Relaxed structures: Ga4NPAs2

The P and As atoms of Ga4NPAs2 were arranged in different patterns on the sites that they share. All patterns used one cell of 16 atoms with 6 of these sites, and the atoms and the lattice relaxed.

Ga4NPAs2 (P-4m2), relaxed in SOGGA11 (VASP):
{"group": "P-4m2", "cell": {"a": 3.788, "c": 10.511}, "sites": [["As", "2f", 0.5, 0.5, 0.2264], ["Ga", "2g", 0, 0.5, 0.3675], ["Ga", "2g", 0, 0.5, 0.9162], ["N", "1a", 0, 0, 0], ["P", "1d", 0, 0, 0.5]]}

Ga4NPAs2 (I-42m), relaxed in r2SCAN (VASP):
{"group": "I-42m", "cell": {"a": 5.349, "c": 21.063}, "sites": [["As", "4c", 0, 0.5, 0], ["As", "4e", 0, 0, 0.3619], ["Ga", "8i", 0.2444, 0.2444, 0.2053], ["Ga", "8i", 0.2456, 0.2456, 0.9295], ["N", "4d", 0, 0.5, 0.25], ["P", "4e", 0, 0, 0.1374]]}

Ga4NPAs2 (I-42m), relaxed in PBEsol (VASP):
{"group": "I-42m", "cell": {"a": 5.34, "c": 21.032}, "sites": [["As", "4c", 0, 0.5, 0], ["As", "4e", 0, 0, 0.3616], ["Ga", "8i", 0.244, 0.244, 0.2059], ["Ga", "8i", 0.2453, 0.2453, 0.9293], ["N", "4d", 0, 0.5, 0.25], ["P", "4e", 0, 0, 0.1376]]}

Ga4NPAs2 (I-42m), relaxed in SOGGA11 (VASP):
{"group": "I-42m", "cell": {"a": 5.365, "c": 20.94}, "sites": [["As", "4c", 0, 0.5, 0], ["As", "4e", 0, 0, 0.3603], ["Ga", "8i", 0.2444, 0.2444, 0.2083], ["Ga", "8i", 0.2449, 0.2449, 0.9287], ["N", "4d", 0, 0.5, 0.25], ["P", "4e", 0, 0, 0.1392]]}

Ga4NPAs2 (C2), relaxed in r2SCAN (VASP):
{"group": "C2", "cell": {"a": 7.561, "b": 21.083, "c": 5.346, "beta": 134.99}, "sites": [["As", "2a", 0, 0.7489, 0], ["As", "2b", 0, 0.3856, 0.5], ["As", "2b", 0, 0.614, 0.5], ["As", "2b", 0, 0.8873, 0.5], ["Ga", "4c", 0.2378, 0.1808, 0.9868], ["Ga", "4c", 0.2462, 0.3167, 0.488], ["Ga", "4c", 0.249, 0.046, 0.5055], ["Ga", "4c", 0.2491, 0.9565, 0.0039], ["N", "2a", 0, 0.0019, 0], ["N", "2a", 0, 0.5007, 0], ["P", "2a", 0, 0.2487, 0], ["P", "2b", 0, 0.113, 0.5]]}

Ga4NPAs2 (C2), relaxed in PBEsol (VASP):
{"group": "C2", "cell": {"a": 7.548, "b": 21.054, "c": 5.337, "beta": 134.99}, "sites": [["As", "2a", 0, 0.1123, 0], ["As", "2a", 0, 0.3862, 0], ["As", "2a", 0, 0.6145, 0], ["As", "2b", 0, 0.2512, 0.5], ["Ga", "4c", 0.237, 0.8194, 0.9882], ["Ga", "4c", 0.2463, 0.6833, 0.5054], ["Ga", "4c", 0.2488, 0.9544, 0.4921], ["Ga", "4c", 0.2494, 0.0429, 0.9942], ["N", "2b", 0, 0.4993, 0.5], ["N", "2b", 0, 0.9979, 0.5], ["P", "2a", 0, 0.8872, 0], ["P", "2b", 0, 0.7514, 0.5]]}

Ga4NPAs2 (C2), relaxed in SOGGA11 (VASP):
{"group": "C2", "cell": {"a": 7.581, "b": 20.967, "c": 5.361, "beta": 134.97}, "sites": [["As", "2a", 0, 0.749, 0], ["As", "2b", 0, 0.387, 0.5], ["As", "2b", 0, 0.6128, 0.5], ["As", "2b", 0, 0.8893, 0.5], ["Ga", "4c", 0.2364, 0.1798, 0.9837], ["Ga", "4c", 0.2458, 0.3174, 0.4863], ["Ga", "4c", 0.2492, 0.043, 0.5045], ["Ga", "4c", 0.2496, 0.9596, 0.0043], ["N", "2a", 0, 0.0024, 0], ["N", "2a", 0, 0.5006, 0], ["P", "2a", 0, 0.2484, 0], ["P", "2b", 0, 0.1108, 0.5]]}

Ga4NPAs2 (Pmm2), relaxed in r2SCAN (VASP):
{"group": "Pmm2", "cell": {"a": 3.782, "b": 3.783, "c": 10.541}, "sites": [["As", "1b", 0, 0.5, 0.5048], ["As", "1c", 0.5, 0, 0.2248], ["Ga", "1a", 0, 0, 0.0845], ["Ga", "1a", 0, 0, 0.6457], ["Ga", "1d", 0.5, 0.5, 0.3641], ["Ga", "1d", 0.5, 0.5, 0.9058], ["N", "1b", 0, 0.5, 0.9947], ["P", "1c", 0.5, 0, 0.7756]]}

Ga4NPAs2 (Pmm2), relaxed in PBEsol (VASP):
{"group": "Pmm2", "cell": {"a": 3.774, "b": 3.776, "c": 10.526}, "sites": [["As", "1a", 0, 0, 0.505], ["As", "1d", 0.5, 0.5, 0.2243], ["Ga", "1b", 0, 0.5, 0.0831], ["Ga", "1b", 0, 0.5, 0.6464], ["Ga", "1c", 0.5, 0, 0.3639], ["Ga", "1c", 0.5, 0, 0.9066], ["N", "1a", 0, 0, 0.9945], ["P", "1d", 0.5, 0.5, 0.7762]]}

Ga4NPAs2 (Pmm2), relaxed in SOGGA11 (VASP):
{"group": "Pmm2", "cell": {"a": 3.794, "b": 3.794, "c": 10.469}, "sites": [["As", "1a", 0, 0, 0.5051], ["As", "1d", 0.5, 0.5, 0.221], ["Ga", "1b", 0, 0.5, 0.078], ["Ga", "1b", 0, 0.5, 0.6481], ["Ga", "1c", 0.5, 0, 0.3622], ["Ga", "1c", 0.5, 0, 0.9119], ["N", "1a", 0, 0, 0.9942], ["P", "1d", 0.5, 0.5, 0.7795]]}
